Relaxed structures: BaMoO4

In BaMoO4, a fraction x of the Ba atoms was replaced by Pb. Every composition used one cell of 12 atoms with 2 of these sites, and the atoms and the lattice relaxed.

BaMoO4 (I41/a), relaxed in LDA (GPAW):
{"group": "I4_1/a", "origin": 2, "cell": {"a": 5.508, "c": 12.418}, "sites": [["Ba", "4b", 0, 0.25, 0.625], ["Mo", "4a", 0, 0.25, 0.125], ["O", "16f", 0.1264, 0.0195, 0.2038]]}

BaPbMo2O8 (I-4), relaxed in LDA (GPAW):
{"group": "I-4", "cell": {"a": 5.437, "c": 12.026}, "sites": [["Ba", "2c", 0, 0.5, 0.25], ["Mo", "2a", 0, 0, 0], ["Mo", "2d", 0, 0.5, 0.75], ["O", "8g", 0.1269, 0.2663, 0.6679], ["O", "8g", 0.1452, 0.7737, 0.0799], ["Pb", "2b", 0, 0, 0.5]]}

PbMoO4 (I41/a), relaxed in PBEsol (VASP):
{"group": "I4_1/a", "origin": 2, "cell": {"a": 5.429, "c": 11.96}, "sites": [["Mo", "4a", 0, 0.25, 0.125], ["O", "16f", 0.1416, 0.0162, 0.2072], ["Pb", "4b", 0, 0.25, 0.625]]}

PbMoO4 (I41/a), relaxed in LDA (GPAW):
{"group": "I4_1/a", "origin": 2, "cell": {"a": 5.349, "c": 11.697}, "sites": [["Mo", "4a", 0, 0.25, 0.125], ["O", "16f", 0.1445, 0.0184, 0.2079], ["Pb", "4b", 0, 0.25, 0.625]]}
